Relaxed structures: ZnAl2SnO6

In ZnAl2SnO6, one Al atom in 8 was replaced by Ge or In. All runs used one cell of 40 atoms, in which the atoms and the lattice relaxed.

ZnAl2SnO6 (P-3m1), relaxed in PBEsol (VASP):
{"group": "P-3m1", "cell": {"a": 3.097, "c": 13.605}, "sites": [["Al", "2d", "1/3", "2/3", 0.7925], ["O", "2c", 0, 0, 0.2464], ["O", "2d", "1/3", "2/3", 0.5775], ["O", "2d", "1/3", "2/3", 0.9183], ["Sn", "1b", 0, 0, 0.5], ["Zn", "1a", 0, 0, 0]]}

Ge substituting for Al in ZnAl2SnO6 (P-3m1), 1 in 8, relaxed in PBEsol (VASP):
{"group": "P3m1", "cell": {"a": 6.26, "c": 13.204}, "sites": [["Al", "1b", "1/3", "2/3", 0.2185], ["Al", "3d", 0.3329, 0.1665, 0.2135], ["Al", "3d", 0.5016, 0.0031, 0.7878], ["Ge", "1a", 0, 0, 0.7871], ["O", "1a", 0, 0, 0.5783], ["O", "1a", 0, 0, 0.9166], ["O", "1b", "1/3", "2/3", 0.0875], ["O", "1b", "1/3", "2/3", 0.4166], ["O", "1c", "2/3", "1/3", 0.2478], ["O", "1c", "2/3", "1/3", 0.7506], ["O", "3d", 0.0017, 0.5009, 0.5786], ["O", "3d", 0.0023, 0.5011, 0.9172], ["O", "3d", 0.1659, 0.3318, 0.2499], ["O", "3d", 0.168, 0.336, 0.7481], ["O", "3d", 0.3307, 0.1654, 0.0826], ["O", "3d", 0.3348, 0.1674, 0.4182], ["Sn", "1c", "2/3", "1/3", 0.4992], ["Sn", "3d", 0.1666, 0.3333, 0.4971], ["Zn", "1c", "2/3", "1/3", 0.0015], ["Zn", "3d", 0.1706, 0.3412, 0.0058]]}

In substituting for Al in ZnAl2SnO6 (P-3m1), 1 in 8, relaxed in PBEsol (VASP) (doubtful):
{"group": "P3m1", "cell": {"a": 6.264, "c": 13.428}, "sites": [["Al", "1b", "1/3", "2/3", 0.2128], ["Al", "3d", 0.0022, 0.5011, 0.7909], ["Al", "3d", 0.3337, 0.1669, 0.2146], ["In", "1a", 0, 0, 0.7882], ["O", "1a", 0, 0, 0.5759], ["O", "1a", 0, 0, 0.9354], ["O", "1b", "1/3", "2/3", 0.0845], ["O", "1b", "1/3", "2/3", 0.4203], ["O", "1c", "2/3", "1/3", 0.2546], ["O", "1c", "2/3", "1/3", 0.7537], ["O", "3d", 0.1674, 0.3349, 0.2498], ["O", "3d", 0.1839, 0.3677, 0.7442], ["O", "3d", 0.3241, 0.162, 0.4167], ["O", "3d", 0.3386, 0.1693, 0.0869], ["O", "3d", 0.5002, 0.0003, 0.9189], ["O", "3d", 0.5046, 0.0092, 0.5697], ["Sn", "1c", "2/3", "1/3", 0.4849], ["Sn", "3d", 0.1668, 0.3337, 0.4981], ["Zn", "1c", "2/3", "1/3", 0.0019], ["Zn", "3d", 0.1682, 0.3364, 0.006]]}
